InIO3 (P63)

InIO3 was modelled from LiIO3 (P63) by replacing Li by In.

We optimised the atoms and lattice with plane-wave PBEsol in Quantum ESPRESSO, keeping the symmetry. For comparison we relaxed it with the machine-learned potential MACE-MPA-0.

Computing times, on virtual CPUs of a shared server
Method | k-points | One run
PBEsol (Quantum ESPRESSO) | 6×6×6 | 95 s on 4 CPUs
r2SCAN+D3(BJ) (GPAW) | 6×6×6 | not given
MACE-MPA-0 | n/a | under 1 s on 1 CPU
One run is the wall time to compute the 10-atom cell from scratch, at fixed geometry with those k-points, plus any analysis of its bands, orbitals and charges, which differs between methods.

A machine-learned potential finds that this structure, once disturbed, distorts and gains at least 370 meV per atom. The density of states is a broadened average over interpolated bands, and can be 20% or more from the value at the Fermi level itself. The formation energy's elemental references include the I2 molecule.

The crystal is hexagonal (P63). Its primitive cell in POSCAR format:
InIO3
1.0
5.4536 0 0
-2.7268 4.7229 0
0 0 5.8742
In O I
2 6 2
Direct
0 0 0.0706
0 0 0.5706
0.7021 0.6775 0.3238
0.2979 0.3225 0.8238
0.0246 0.7021 0.8238
0.3225 0.0246 0.3238
0.6775 0.9754 0.8238
0.9754 0.2979 0.3238
0.6667 0.3333 0.5484
0.3333 0.6667 0.0484

Property | PBEsol | MACE-MPA-0
Formation energy (eV/atom) | −0.513 | −0.549
Volume per atom (Å³) | 15.13 | 15.39
Density of states at E_F (states/eV per atom) | 0.30 | n/a

It has no band gap in PBEsol, and the states at the Fermi level are mainly I p and O p.

At 0 K, MACE-MPA-0 finds it unstable, with imaginary vibration at the zone centre (down to 389i cm⁻¹). Local-orbital PBE in the program SIESTA relaxes the crystal into a higher symmetry, or very nearly so.